Relaxed structures: LaPo

In LaPo, a fraction x of the Po atoms was replaced by Te. Every composition used one cell of 8 atoms with 4 of these sites, and the atoms and the lattice relaxed.

LaPo (Fm-3m), relaxed in BEEF-vdW (VASP):
{"group": "Fm-3m", "cell": {"a": 6.691}, "sites": [["La", "4b", 0, 0, 0.5], ["Po", "4a", 0, 0, 0]]}

LaPo (Fm-3m), relaxed in rev-vdW-DF2 (CP2K):
{"group": "Fm-3m", "cell": {"a": 6.643}, "sites": [["La", "4b", 0, 0, 0.5], ["Po", "4a", 0, 0, 0]]}

La4Po3Te (Pm-3m), relaxed in PBEsol (our DFT code):
{"group": "Pm-3m", "cell": {"a": 6.505}, "sites": [["La", "1b", 0.5, 0.5, 0.5], ["La", "3d", 0, 0, 0.5], ["Po", "3c", 0, 0.5, 0.5], ["Te", "1a", 0, 0, 0]]}

La4Po3Te (Pm-3m), relaxed in BEEF-vdW (VASP):
{"group": "Pm-3m", "cell": {"a": 6.649}, "sites": [["La", "1b", 0.5, 0.5, 0.5], ["La", "3d", 0, 0, 0.5], ["Po", "3c", 0, 0.5, 0.5], ["Te", "1a", 0, 0, 0]]}

La4Po3Te (Pm-3m), relaxed in HSE06 (our DFT code):
{"group": "Pm-3m", "cell": {"a": 6.571}, "sites": [["La", "1b", 0.5, 0.5, 0.5], ["La", "3d", 0, 0, 0.5], ["Po", "3c", 0, 0.5, 0.5], ["Te", "1a", 0, 0, 0]]}

La4Po3Te (Pm-3m), relaxed in rev-vdW-DF2 (CP2K):
{"group": "Pm-3m", "cell": {"a": 6.604}, "sites": [["La", "1b", 0.5, 0.5, 0.5], ["La", "3d", 0, 0, 0.5], ["Po", "3c", 0, 0.5, 0.5], ["Te", "1a", 0, 0, 0]]}

La2PoTe (P4/mmm), relaxed in r2SCAN (our DFT code):
{"group": "P4/mmm", "cell": {"a": 4.647, "c": 6.571}, "sites": [["La", "1b", 0, 0, 0.5], ["La", "1c", 0.5, 0.5, 0], ["Po", "1d", 0.5, 0.5, 0.5], ["Te", "1a", 0, 0, 0]]}

La2PoTe (P4/mmm), relaxed in PBEsol (our DFT code):
{"group": "P4/mmm", "cell": {"a": 4.573, "c": 6.468}, "sites": [["La", "1b", 0, 0, 0.5], ["La", "1c", 0.5, 0.5, 0], ["Po", "1d", 0.5, 0.5, 0.5], ["Te", "1a", 0, 0, 0]]}

La2PoTe (P4/mmm), relaxed in BEEF-vdW (VASP):
{"group": "P4/mmm", "cell": {"a": 4.672, "c": 6.608}, "sites": [["La", "1b", 0, 0, 0.5], ["La", "1c", 0.5, 0.5, 0], ["Po", "1d", 0.5, 0.5, 0.5], ["Te", "1a", 0, 0, 0]]}

La2PoTe (P4/mmm), relaxed in HSE06 (our DFT code):
{"group": "P4/mmm", "cell": {"a": 4.62, "c": 6.534}, "sites": [["La", "1b", 0, 0, 0.5], ["La", "1c", 0.5, 0.5, 0], ["Po", "1d", 0.5, 0.5, 0.5], ["Te", "1a", 0, 0, 0]]}

La2PoTe (P4/mmm), relaxed in rev-vdW-DF2 (CP2K):
{"group": "P4/mmm", "cell": {"a": 4.643, "c": 6.566}, "sites": [["La", "1b", 0, 0, 0.5], ["La", "1c", 0.5, 0.5, 0], ["Po", "1d", 0.5, 0.5, 0.5], ["Te", "1a", 0, 0, 0]]}

La4PoTe3 (Pm-3m), relaxed in PBEsol (our DFT code):
{"group": "Pm-3m", "cell": {"a": 6.43}, "sites": [["La", "1a", 0, 0, 0], ["La", "3c", 0, 0.5, 0.5], ["Po", "1b", 0.5, 0.5, 0.5], ["Te", "3d", 0, 0, 0.5]]}

La4PoTe3 (Pm-3m), relaxed in BEEF-vdW (VASP):
{"group": "Pm-3m", "cell": {"a": 6.565}, "sites": [["La", "1a", 0, 0, 0], ["La", "3c", 0, 0.5, 0.5], ["Po", "1b", 0.5, 0.5, 0.5], ["Te", "3d", 0, 0, 0.5]]}

La4PoTe3 (Pm-3m), relaxed in HSE06 (our DFT code):
{"group": "Pm-3m", "cell": {"a": 6.495}, "sites": [["La", "1a", 0, 0, 0], ["La", "3c", 0, 0.5, 0.5], ["Po", "1b", 0.5, 0.5, 0.5], ["Te", "3d", 0, 0, 0.5]]}

La4PoTe3 (Pm-3m), relaxed in rev-vdW-DF2 (CP2K):
{"group": "Pm-3m", "cell": {"a": 6.527}, "sites": [["La", "1a", 0, 0, 0], ["La", "3c", 0, 0.5, 0.5], ["Po", "1b", 0.5, 0.5, 0.5], ["Te", "3d", 0, 0, 0.5]]}

LaTe (Fm-3m), relaxed in BEEF-vdW (VASP):
{"group": "Fm-3m", "cell": {"a": 6.522}, "sites": [["La", "4b", 0, 0, 0.5], ["Te", "4a", 0, 0, 0]]}

LaTe (Fm-3m), relaxed in HSE06 (our DFT code):
{"group": "Fm-3m", "cell": {"a": 6.457}, "sites": [["La", "4b", 0, 0, 0.5], ["Te", "4a", 0, 0, 0]]}
